Relaxed structures from a DFT study of C on Te's site in Te (P3121)

They can include metastable forms and reference structures, such as a clean host or a free molecule. Learned potentials proposed many of the starting structures, and made any amorphous part.

A periodic cell (CTe53), relaxed in HSE06:
54
Lattice="-13.4167 0 0 -6.7084 -11.6192 0 -6.7084 3.8731 11.8911" pbc="T T T"
Te -13.986 -8.817 0.034
Te -9.5 -8.71 0.045
Te -16.273 -4.95 0.021
Te -11.73 -4.892 0.025
Te -5.032 -1.048 0.044
Te -7.354 -4.88 0.06
Te -9.484 -1.052 0.075
Te -13.747 -0.671 0.099
Te -18.792 -9.059 0.208
C -19.679 -10.826 1.297
Te -16.941 -7.922 2.037
Te -12.274 -7.751 1.999
Te -7.842 -7.544 2.006
Te -14.537 -3.934 1.993
Te -5.572 -3.878 2.021
Te -10.044 -3.838 2.041
Te -7.725 -0.014 2.034
Te -3.297 -0.021 2.002
Te -13.225 0.843 3.294
Te -14.029 -6.787 3.933
Te -18.489 -6.721 3.986
Te -9.557 -6.654 3.979
Te -16.202 -2.893 3.966
Te -7.264 -2.851 3.991
Te -11.766 -2.843 3.987
Te -9.434 0.956 3.996
Te -4.983 0.987 3.969
Te -22.881 -8.773 5.933
Te -13.965 -8.825 5.938
Te -11.813 -4.889 5.945
Te -18.468 -8.741 5.975
Te -20.712 -4.896 5.99
Te -16.236 -4.907 5.979
Te -9.467 -1.055 6.016
Te -18.419 -1.038 5.981
Te -13.987 -1.034 6.036
Te -12.182 -7.752 7.865
Te -21.216 -7.736 7.945
Te -14.471 -3.858 7.95
Te -10.111 -3.872 7.949
Te -16.652 0.001 7.926
Te -16.742 -7.781 7.955
Te -18.966 -3.878 7.962
Te -12.353 -0.17 8.027
Te -7.742 -0.021 7.991
Te -13.96 -6.666 9.753
Te -11.874 -2.831 9.81
Te -22.918 -6.792 9.944
Te -18.423 -6.743 9.927
Te -20.685 -2.896 9.925
Te -16.21 -2.836 9.904
Te -18.373 1.02 9.916
Te -14.024 1.05 9.959
Te -9.447 0.982 9.955

A periodic cell (CTe53, charge -1, net moment 1 μB), relaxed in HSE06:
54
Lattice="-13.4167 0 0 -6.7084 -11.6192 0 -6.7084 3.8731 11.8911" pbc="T T T"
Te -13.981 -8.806 0.03
Te -11.718 -4.866 0.022
Te -7.314 -4.857 0.036
Te -5.011 -1.054 0.037
Te -9.485 -8.713 0.054
Te -9.487 -1.038 0.07
Te -13.76 -0.684 0.152
Te -18.746 -9.163 0.266
C -19.683 -10.839 1.367
Te -16.923 -7.932 2.05
Te -12.269 -7.746 1.998
Te -7.811 -7.535 1.992
Te -14.568 -3.949 1.98
Te -5.549 -3.873 2.016
Te -10.035 -3.821 2.04
Te -7.735 -0.01 2.026
Te -3.226 -0.032 1.993
Te -13.56 0.943 3.303
Te -14.027 -6.777 3.929
Te -18.489 -6.768 4.002
Te -9.532 -6.668 3.976
Te -16.197 -2.904 3.973
Te -11.766 -2.834 3.989
Te -7.242 -2.847 3.984
Te -9.464 0.942 3.981
Te -4.927 0.981 3.959
Te -22.866 -8.781 5.932
Te -13.982 -8.815 5.935
Te -18.533 -8.849 5.966
Te -20.686 -4.893 5.986
Te -16.225 -4.927 5.993
Te -11.808 -4.876 5.953
Te -9.479 -1.071 6.006
Te -18.375 -1.023 5.98
Te -13.989 -0.996 6.005
Te -16.775 -7.815 7.923
Te -21.21 -7.719 7.943
Te -12.248 -7.732 7.886
Te -16.597 0.005 7.93
Te -18.948 -3.872 7.962
Te -14.462 -3.872 7.972
Te -10.112 -3.874 7.966
Te -12.312 -0.009 7.951
Te -7.762 -0.019 7.979
Te -14.021 -6.666 9.777
Te -22.926 -6.773 9.934
Te -18.409 -6.766 9.919
Te -20.677 -2.889 9.918
Te -11.831 -2.887 9.883
Te -16.194 -2.84 9.905
Te -18.358 1.035 9.911
Te -9.468 0.977 9.945
Te -13.983 1.071 9.91
Te -9.607 -1.109 11.886

A periodic cell (CTe53, charge -2), relaxed in HSE06:
54
Lattice="-13.4167 0 0 -6.7084 -11.6192 0 -6.7084 3.8731 11.8911" pbc="T T T"
Te -13.979 -8.788 0.018
Te -11.699 -4.836 0.005
Te -7.265 -4.841 0.006
Te -4.987 -1.042 0.017
Te -9.471 -8.691 0.051
Te -9.496 -1.021 0.06
Te -13.737 -0.665 0.237
Te -18.669 -9.319 0.408
C -19.654 -10.852 1.52
Te -12.277 -7.72 1.986
Te -7.776 -7.52 1.98
Te -14.592 -3.954 1.95
Te -5.525 -3.864 2
Te -10.01 -3.813 2.023
Te -7.731 0 2.005
Te -3.159 -0.012 1.98
Te -16.887 -7.912 2.068
Te -13.779 1.047 3.343
Te -14.025 -6.737 3.924
Te -4.897 1.01 3.943
Te -18.485 -6.783 4.021
Te -9.509 -6.661 3.965
Te -16.171 -2.9 3.969
Te -11.751 -2.819 3.974
Te -7.223 -2.838 3.962
Te -9.471 0.935 3.96
Te -22.866 -8.765 5.929
Te -14.007 -8.773 5.939
Te -18.598 -8.919 5.976
Te -20.664 -4.879 5.974
Te -16.209 -4.924 6.001
Te -11.785 -4.851 5.953
Te -9.475 -1.083 5.993
Te -18.35 -0.986 5.965
Te -13.965 -0.998 5.998
Te -16.794 -7.81 7.899
Te -21.206 -7.689 7.936
Te -12.324 -7.686 7.923
Te -16.57 0.025 7.922
Te -12.262 0.079 7.912
Te -18.935 -3.856 7.955
Te -14.429 -3.868 7.983
Te -10.09 -3.869 7.982
Te -7.771 -0.004 7.964
Te -14.122 -6.628 9.793
Te -18.399 -6.77 9.908
Te -22.923 -6.746 9.92
Te -20.668 -2.869 9.908
Te -11.792 -2.925 9.943
Te -16.166 -2.82 9.896
Te -9.477 0.987 9.933
Te -18.344 1.064 9.895
Te -13.956 1.087 9.865
Te -9.659 -1.142 11.828

A periodic cell (CTe53), relaxed in DD-RSH-CAM:
54
Lattice="-13.4167 0 0 -6.7084 -11.6192 0 -6.7084 3.8731 11.8911" pbc="T T T"
Te -14.001 -8.838 0.035
Te -9.522 -8.731 0.047
Te -16.284 -4.969 0.023
Te -11.746 -4.912 0.021
Te -5.049 -1.072 0.044
Te -7.365 -4.908 0.06
Te -9.495 -1.075 0.071
Te -13.77 -0.69 0.109
Te -18.784 -9.086 0.201
C -19.681 -10.83 1.292
Te -16.905 -7.904 2.043
Te -12.255 -7.747 2
Te -7.824 -7.548 2.004
Te -14.518 -3.935 1.999
Te -5.552 -3.877 2.019
Te -10.027 -3.834 2.041
Te -7.703 -0.011 2.036
Te -3.284 -0.024 2.004
Te -13.245 0.829 3.3
Te -14.035 -6.762 3.933
Te -18.493 -6.693 3.978
Te -9.56 -6.633 3.974
Te -16.212 -2.874 3.966
Te -11.77 -2.832 3.993
Te -7.274 -2.829 3.99
Te -9.435 0.979 3.994
Te -4.995 1.006 3.973
Te -22.896 -8.791 5.939
Te -13.984 -8.848 5.932
Te -18.466 -8.752 5.969
Te -20.728 -4.915 5.988
Te -16.249 -4.925 5.983
Te -11.819 -4.92 5.952
Te -18.432 -1.062 5.982
Te -9.478 -1.074 6.013
Te -14.007 -1.049 6.029
Te -12.158 -7.752 7.862
Te -21.189 -7.735 7.943
Te -16.629 -0.002 7.925
Te -16.722 -7.781 7.96
Te -18.945 -3.876 7.962
Te -14.451 -3.857 7.96
Te -10.077 -3.872 7.956
Te -12.337 -0.134 8.007
Te -7.726 -0.016 7.989
Te -13.969 -6.653 9.751
Te -11.865 -2.817 9.817
Te -22.915 -6.777 9.942
Te -18.431 -6.721 9.929
Te -20.692 -2.876 9.922
Te -16.227 -2.815 9.909
Te -18.388 1.039 9.91
Te -9.461 0.999 9.953
Te -14.036 1.072 9.962

A periodic cell (CTe53, charge -1, net moment 1 μB), relaxed in DD-RSH-CAM:
54
Lattice="-13.4167 0 0 -6.7084 -11.6192 0 -6.7084 3.8731 11.8911" pbc="T T T"
Te -13.995 -8.83 0.031
Te -11.734 -4.889 0.022
Te -7.324 -4.884 0.037
Te -5.024 -1.075 0.036
Te -9.505 -8.734 0.053
Te -9.497 -1.062 0.065
Te -13.778 -0.7 0.165
Te -18.739 -9.18 0.256
C -19.685 -10.838 1.363
Te -12.25 -7.744 1.999
Te -7.79 -7.537 1.991
Te -14.546 -3.944 1.986
Te -5.526 -3.867 2.014
Te -10.015 -3.818 2.04
Te -7.709 -0.007 2.026
Te -3.205 -0.03 1.998
Te -16.889 -7.911 2.05
Te -13.564 0.934 3.312
Te -14.032 -6.754 3.928
Te -18.493 -6.742 3.998
Te -9.534 -6.649 3.97
Te -16.207 -2.883 3.974
Te -11.766 -2.827 3.996
Te -7.249 -2.825 3.98
Te -9.46 0.966 3.979
Te -4.939 1.001 3.962
Te -22.884 -8.803 5.935
Te -14 -8.84 5.93
Te -18.541 -8.871 5.964
Te -16.248 -4.952 5.994
Te -20.703 -4.912 5.985
Te -11.816 -4.91 5.963
Te -9.488 -1.089 6.006
Te -18.392 -1.048 5.981
Te -14.008 -1.022 6.004
Te -16.751 -7.811 7.926
Te -21.183 -7.72 7.935
Te -12.227 -7.733 7.883
Te -16.578 0.005 7.929
Te -12.294 0.004 7.941
Te -18.928 -3.87 7.961
Te -14.449 -3.87 7.977
Te -10.087 -3.874 7.979
Te -7.745 -0.012 7.979
Te -14.034 -6.642 9.767
Te -22.918 -6.762 9.931
Te -18.414 -6.744 9.92
Te -20.684 -2.869 9.917
Te -11.837 -2.866 9.893
Te -16.211 -2.814 9.909
Te -9.484 1.001 9.941
Te -18.376 1.053 9.909
Te -13.996 1.089 9.907
Te -9.619 -1.124 11.886

A periodic cell (CTe53, charge -2), relaxed in DD-RSH-CAM:
54
Lattice="-13.4167 0 0 -6.7084 -11.6192 0 -6.7084 3.8731 11.8911" pbc="T T T"
Te -14.003 -8.817 0.026
Te -9.488 -8.71 0.042
Te -11.724 -4.869 0.007
Te -7.283 -4.87 0.008
Te -9.486 -1.056 0.04
Te -5.002 -1.063 0.019
Te -13.74 -0.683 0.274
Te -18.667 -9.317 0.387
C -19.659 -10.852 1.533
Te -12.255 -7.73 1.998
Te -7.754 -7.523 1.98
Te -14.564 -3.944 1.961
Te -9.987 -3.802 2.018
Te -5.5 -3.849 1.994
Te -7.709 0.002 2.005
Te -3.149 -0.01 1.988
Te -16.856 -7.893 2.068
Te -13.775 1.047 3.374
Te -14.028 -6.71 3.925
Te -4.913 1.03 3.946
Te -18.491 -6.749 4.017
Te -9.505 -6.642 3.961
Te -16.187 -2.875 3.961
Te -11.728 -2.817 3.984
Te -7.226 -2.817 3.953
Te -9.456 0.963 3.97
Te -22.885 -8.791 5.931
Te -14.02 -8.806 5.927
Te -18.592 -8.944 5.973
Te -16.243 -4.951 5.989
Te -20.684 -4.904 5.977
Te -11.797 -4.888 5.969
Te -9.485 -1.102 5.994
Te -18.372 -1.018 5.958
Te -13.992 -1.039 6.004
Te -16.755 -7.791 7.904
Te -21.169 -7.699 7.926
Te -12.317 -7.685 7.912
Te -16.564 0.032 7.92
Te -12.248 0.079 7.906
Te -18.911 -3.853 7.953
Te -14.431 -3.861 7.981
Te -10.069 -3.866 7.994
Te -7.745 0.006 7.96
Te -14.132 -6.597 9.774
Te -22.915 -6.734 9.908
Te -18.403 -6.744 9.908
Te -20.679 -2.856 9.904
Te -16.188 -2.782 9.896
Te -9.494 1.009 9.92
Te -18.37 1.081 9.896
Te -13.972 1.102 9.859
Te -11.796 -2.901 9.958
Te -9.667 -1.156 11.831
